Computed properties of Sr2MnBiO6 (Fm-3m)

Sr2MnBiO6 was modelled from Sr2FeBiO6 (Fm-3m) by replacing Fe by Mn.

How was it computed?
PBEsol: plane-wave DFT (VASP), gave the structure
PET-OMat-S: machine-learned potential, relaxed for itself

Computing times, on virtual CPUs of a shared server
Method | k-points | One run
PBEsol (VASP) | 7×7×7 | 3.2 min on 1 CPU
r2SCAN (VASP) | 7×7×7 | 6.5 min on 2 CPUs
PET-OMat-S | n/a | under 1 s on 1 CPU
One run is the wall time to compute the 10-atom cell from scratch, at fixed geometry with those k-points, plus any analysis of its bands, orbitals and charges, which differs between methods.

A machine-learned potential finds that this structure, once disturbed, distorts and gains at least 43 meV per atom. The density of states is a broadened average over interpolated bands, and can be 20% or more from the value at the Fermi level itself. PBEsol often misses the gap of magnetic compounds like this one. The formation energy's elemental references include antiferromagnetic fcc Mn. Bulk Sr2MnBiO6 was computed with parallel spins. At its relaxed geometry under PBEsol, one antiparallel start ends within 15 meV per magnetic atom, so the true order is left open.

Where are the atoms?
The crystal is cubic, Fm-3m (No. 225), with a = 8.065 Å. Its sites are O 24e (0, 0, 0.265); Mn 4b (0, 0, 1/2); Sr 8c (1/4, 1/4, 1/4); Bi 4a (0, 0, 0).

What does the calculation predict?
Property | PBEsol | PET-OMat-S
Formation energy (eV/atom) | −2.072 | n/a
Spin moment per atom (μB) | 0.33 | n/a
Volume per atom (Å³) | 13.11 | 13.82
Bulk modulus (GPa) | n/a | 127
Density of states at E_F (states/eV per atom) | 0.13 | n/a

It has no band gap in PBEsol, and the states at the Fermi level are mainly O p, Mn d and Bi s.

What is known of its stability?
At 0 K, PET-OMat-S finds it unstable, with imaginary vibration at the zone centre (down to 162i cm⁻¹).